Relaxed structures: CaV3O8

In CaV3O8, every Ca atom was replaced by Mg or Ba. Each began in the structure of CaV3O8, and the atoms and the lattice relaxed within its symmetry.

CaV3O8 (C2/m), spin-polarized, relaxed in r2SCAN (VASP):
{"group": "C2/m", "cell": {"a": 8.502, "b": 5.584, "c": 6.756, "beta": 90.1}, "sites": [["Ca", "2a", 0, 0, 0], ["O", "4i", 0.2211, 0, 0.5474], ["O", "4i", 0.2221, 0.5, 0.0557], ["O", "8j", 0.0242, 0.2355, 0.2953], ["V", "2c", 0, 0, 0.5], ["V", "4i", 0.1388, 0.5, 0.2755]]}

CaV3O8 (C2/m), spin-polarized, relaxed in PBEsol (VASP):
{"group": "C2/m", "cell": {"a": 8.506, "b": 5.6, "c": 6.671, "beta": 90.2}, "sites": [["Ca", "2a", 0, 0, 0], ["O", "4i", 0.219, 0, 0.4515], ["O", "4i", 0.2237, 0.5, 0.9491], ["O", "8j", 0.0271, 0.235, 0.7038], ["V", "2c", 0, 0, 0.5], ["V", "4i", 0.14, 0.5, 0.7262]]}

MgV3O8 (C2/m), spin-polarized, relaxed in PBEsol (VASP):
{"group": "C2/m", "cell": {"a": 8.318, "b": 5.581, "c": 6.129, "beta": 91.5}, "sites": [["Mg", "2a", 0, 0, 0], ["O", "4i", 0.2257, 0, 0.4661], ["O", "4i", 0.2475, 0, 0.0335], ["O", "8j", 0.0248, 0.2336, 0.7279], ["V", "2c", 0, 0, 0.5], ["V", "4i", 0.1436, 0.5, 0.7402]]}

BaV3O8 (C2/m), spin-polarized, relaxed in PBEsol (VASP):
{"group": "C2/m", "cell": {"a": 8.772, "b": 5.537, "c": 7.405, "beta": 92.8}, "sites": [["Ba", "2a", 0, 0, 0], ["O", "4i", 0.1873, 0.5, 0.0749], ["O", "4i", 0.2102, 0, 0.5649], ["O", "8j", 0.0291, 0.237, 0.3201], ["V", "2c", 0, 0, 0.5], ["V", "4i", 0.1357, 0.5, 0.288]]}

BaV3O8 (C2/m), held on the lattice of CaV3O8, spin-polarized, relaxed in r2SCAN (VASP):
{"group": "C2/m", "cell": {"a": 8.504, "b": 5.583, "c": 6.756, "beta": 90.1}, "sites": [["Ba", "2a", 0, 0, 0], ["O", "4i", 0.187, 0.5, 0.046], ["O", "4i", 0.2196, 0, 0.553], ["O", "8j", 0.0197, 0.244, 0.3127], ["V", "2c", 0, 0, 0.5], ["V", "4i", 0.132, 0.5, 0.2805]]}

BaV3O8 (C2/m), held on the lattice of CaV3O8, spin-polarized, relaxed in PBEsol (VASP):
{"group": "C2/m", "cell": {"a": 8.505, "b": 5.6, "c": 6.671, "beta": 90.19}, "sites": [["Ba", "2a", 0, 0, 0], ["O", "4i", 0.183, 0.5, 0.9768], ["O", "4i", 0.2089, 0, 0.4202], ["O", "8j", 0.0335, 0.2397, 0.6867], ["V", "2c", 0, 0, 0.5], ["V", "4i", 0.1356, 0.5, 0.7358]]}
